Relaxed structures: InGaSeTe

The Se and Te atoms of InGaSeTe were arranged in different patterns on the sites that they share. All patterns used one cell of 16 atoms with 8 of these sites, and the atoms and the lattice relaxed.

InGaSeTe (Ima2), relaxed in PBEsol (GPAW):
{"group": "Ima2", "cell": {"a": 6.465, "b": 8.085, "c": 8.063}, "sites": [["Ga", "4a", 0, 0, 0.758], ["In", "4a", 0, 0, 0.2509], ["Se", "4b", 0.25, 0.6629, 0.4193], ["Te", "4b", 0.25, 0.1822, 0.5718]]}

InGaSeTe (Fmmm), relaxed in PBEsol (GPAW):
{"group": "Fmmm", "cell": {"a": 6.521, "b": 11.298, "c": 11.503}, "sites": [["Ga", "8g", 0.2374, 0, 0], ["In", "8f", 0.25, 0.25, 0.25], ["Se", "8i", 0, 0, 0.1663], ["Te", "8h", 0, 0.1787, 0.5]]}
